Relaxed structures: Mg3TiRh4

In Mg3TiRh4, every Ti atom was replaced by V, Zr or Ta. Each began in the structure of Mg3TiRh4, and the atoms and the lattice relaxed within its symmetry.

Mg3TiRh4 (R-3m), relaxed in LDA (GPAW):
{"group": "R-3m", "cell": {"a": 4.312, "c": 20.992}, "sites": [["Mg", "3a", 0, 0, 0], ["Mg", "6c", 0, 0, 0.2522], ["Rh", "6c", 0, 0, 0.1274], ["Rh", "6c", 0, 0, 0.3788], ["Ti", "3b", 0, 0, 0.5]]}

Mg3TiRh4 (R-3m), relaxed in rMS-RPBEl (VASP):
{"group": "R-3m", "cell": {"a": 4.386, "c": 21.384}, "sites": [["Mg", "3a", 0, 0, 0], ["Mg", "6c", 0, 0, 0.252], ["Rh", "6c", 0, 0, 0.1275], ["Rh", "6c", 0, 0, 0.3787], ["Ti", "3b", 0, 0, 0.5]]}

Mg3ZrRh4 (R-3m), relaxed in PBEsol (our DFT code):
{"group": "R-3m", "cell": {"a": 4.432, "c": 21.543}, "sites": [["Mg", "3a", 0, 0, 0], ["Mg", "6c", 0, 0, 0.2532], ["Rh", "6c", 0, 0, 0.1252], ["Rh", "6c", 0, 0, 0.3764], ["Zr", "3b", 0, 0, 0.5]]}

Mg3TaRh4 (R-3m), relaxed in PBEsol (our DFT code):
{"group": "R-3m", "cell": {"a": 4.393, "c": 21.31}, "sites": [["Mg", "3a", 0, 0, 0], ["Mg", "6c", 0, 0, 0.2533], ["Rh", "6c", 0, 0, 0.1276], ["Rh", "6c", 0, 0, 0.3789], ["Ta", "3b", 0, 0, 0.5]]}

Mg3TaRh4 (R-3m), relaxed in LDA (GPAW):
{"group": "R-3m", "cell": {"a": 4.357, "c": 21.144}, "sites": [["Mg", "3a", 0, 0, 0], ["Mg", "6c", 0, 0, 0.2534], ["Rh", "6c", 0, 0, 0.1274], ["Rh", "6c", 0, 0, 0.3787], ["Ta", "3b", 0, 0, 0.5]]}

Mg3TaRh4 (R-3m), relaxed in rMS-RPBEl (VASP):
{"group": "R-3m", "cell": {"a": 4.423, "c": 21.472}, "sites": [["Mg", "3a", 0, 0, 0], ["Mg", "6c", 0, 0, 0.2532], ["Rh", "6c", 0, 0, 0.1278], ["Rh", "6c", 0, 0, 0.3791], ["Ta", "3b", 0, 0, 0.5]]}
